Trigonal Li18Si5Ge3 from first principles

This crystal was modelled from Li9Ge4 (P63/mmc) by replacing 62.5% of the Ge by Si in an ordered pattern.

PBE: plane-wave DFT (GPAW), gave the structure
PET-OMat-S: machine-learned potential, relaxed for itself

Computing times, on virtual CPUs of a shared server
Method | k-points | One run
PBE (GPAW) | 9×9×2 | 2.4 min on 2 CPUs
r2SCAN (VASP) | 9×9×2 | not given
PET-OMat-S | n/a | under 1 s on 1 CPU
One run is the wall time to compute the 26-atom cell from scratch, at fixed geometry with those k-points, plus any analysis of its bands, orbitals and charges, which differs between methods.

The density of states is a broadened average over interpolated bands, and can be 20% or more from the value at the Fermi level itself. The k-mesh alone can make changes of about 3% in the density of states, so its trend here is hardly resolved.

Method | Formation energy (eV/atom) | Volume per atom (Å³) | Bulk modulus (GPa) | Density of states within 0.4 eV of E_F (states/eV per atom)
PBE | −0.283 | 15.35 | n/a | 0.20
PET-OMat-S | −0.286 | 15.14 | 37 | n/a

It has no band gap in PBE.

At 0 K, PET-OMat-S finds no imaginary vibration at the zone centre. Its PBE energy of mixing from Li9Ge4 and Li9Si4 in the P63/mmc structure is +3 meV/atom.

The crystal is trigonal (P3m1). Its primitive cell in POSCAR format:
Li18Si5Ge3
1.0
3.8363 2.2149 0
-3.8363 2.2149 0
0 0 23.4893
Li Ge Si
18 3 5
Direct
0.6667 0.3333 0.2502
0.3333 0.6667 0.75
0.3333 0.6667 0.5154
0.6667 0.3333 0.482
0.6667 0.3333 0.0161
0.3333 0.6667 0.9838
0.3333 0.6667 0.6332
0.6667 0.3333 0.3677
0.6667 0.3333 0.5936
0.3333 0.6667 0.406
0.3333 0.6667 0.0926
0.6667 0.3333 0.9073
0 0 0.8288
0 0 0.1719
0 0 0.3249
0 0 0.678
0.3333 0.6667 0.8703
0.6667 0.3333 0.1296
0 0 0.553
0.3333 0.6667 0.1996
0.6667 0.3333 0.8002
0 0 0.4465
0 0 0.0517
0 0 0.9483
0.6667 0.3333 0.7001
0.3333 0.6667 0.2994